Relaxed structures: HfTiBN

One point defect at a time was put into HfTiBN: B vacancy; Ti vacancy. The perfect cell has 28 atoms. Its lattice was held, and the atoms relaxed.

HfTiBN (R3m), relaxed in PBEsol (VASP):
{"group": "R3m", "cell": {"a": 3.158, "c": 15.772}, "sites": [["B", "3a", 0, 0, 0.7454], ["Hf", "3a", 0, 0, 0.504], ["N", "3a", 0, 0, 0.2531], ["Ti", "3a", 0, 0, 0.9975]]}

A neutral B vacancy in HfTiBN (R3m), 28-atom cell, relaxed in PBEsol (VASP):
{"group": "R3", "cell": {"a": 8.355, "c": 15.772}, "sites": [["B", "9b", 0.0517, 0.8092, 0.2069], ["B", "9b", 0.1424, 0.4252, 0.5401], ["Hf", "3a", 0, 0, 0.7811], ["Hf", "9b", 0.0477, 0.8063, 0.4469], ["Hf", "9b", 0.1423, 0.4299, 0.7825], ["N", "3a", 0, 0, 0.0324], ["N", "9b", 0.044, 0.8059, 0.6997], ["N", "9b", 0.14, 0.4288, 0.0313], ["Ti", "3a", 0, 0, 0.2881], ["Ti", "9b", 0.0423, 0.8065, 0.9544], ["Ti", "9b", 0.1326, 0.4158, 0.2908]]}

A neutral Ti vacancy in HfTiBN (R3m), 28-atom cell, relaxed in PBEsol (VASP):
{"group": "R3", "cell": {"a": 8.355, "c": 15.772}, "sites": [["B", "3a", 0, 0, 0.2497], ["B", "9b", 0.0307, 0.9005, 0.9421], ["B", "9b", 0.1475, 0.4248, 0.2515], ["Hf", "3a", 0, 0, 0.4944], ["Hf", "9b", 0.0537, 0.8192, 0.1543], ["Hf", "9b", 0.1465, 0.4218, 0.4925], ["N", "3a", 0, 0, 0.7417], ["N", "9b", 0.0473, 0.8081, 0.4093], ["N", "9b", 0.1263, 0.4088, 0.7511], ["Ti", "9b", 0.0561, 0.8175, 0.6694], ["Ti", "9b", 0.1366, 0.4333, 0.0004]]}
